Crystal record: Mg4HfZrSi2N8 (C2)

This crystal was built from Mg2HfSiN4 (I-4; itself made from MgSiN2 by substitution) by replacing 50% of the Hf by Zr in an ordered pattern.

How was it computed?
VASP relaxed the cell in PBE, with PBE PAW potentials (N, Mg, Si, Zr_sv, Hf_pv), a 520 eV cutoff, Gaussian smearing of 0.02 eV. That geometry also served for the hybrid HSE06 (VASP). A copy was also relaxed with the machine-learned potential PET-OMat-S.

Computing times, on virtual CPUs of a shared server
Method | k-points | One run
PBE (VASP) | 5×5×4 | not given
GLLB-SC (GPAW) | 5×5×4 | 2.9 min on 4 CPUs
HSE06 (VASP) | 3×3×2 | not given
PET-OMat-S | n/a | under 1 s on 1 CPU
One run is the wall time to compute the 16-atom cell from scratch, at fixed geometry with those k-points, plus any analysis of its bands, orbitals and charges, which differs between methods.

Where are the atoms?
The crystal is monoclinic (C2). Its primitive cell in fractional coordinates:
a, b, c = 5.622, 5.622, 6.672 Å; α, β, γ = 90°, 90°, 72.78°
N 0.1167 0.6101 0.967
N 0.6201 0.1108 0.4665
N 0.6689 0.6031 0.7527
N 0.1687 0.1016 0.2552
N 0.1108 0.6201 0.5335
N 0.6101 0.1167 0.033
N 0.1016 0.1687 0.7448
N 0.6031 0.6689 0.2473
Mg 0.9999 0.9999 0
Mg 0.5001 0.5001 0.5
Mg 0.5 0 0.7491
Mg 0 0.5 0.2509
Si 0.9997 0.5003 0.7494
Si 0.5003 0.9997 0.2506
Zr 0.5 0.5 0
Hf 0 0 0.5

What does the calculation predict?
Band gap (eV): PBE gives 2.66, HSE06 gives 3.79
Formation energy (eV/atom): PBE gives −1.163, PET-OMat-S gives −1.209
Volume per atom (Å³): PBE gives 12.59, PET-OMat-S gives 12.61
Bulk modulus (GPa): PET-OMat-S gives 142
Harmonic-mean electron mass (m_e): PBE gives 0.746

In PBE the gap is indirect; the valence edge is mainly N p. GLLB-SC in the program GPAW disagrees on the band gap, giving 5.04 eV.

What is known of its stability?
At 0 K, PET-OMat-S finds no imaginary vibration at the zone centre.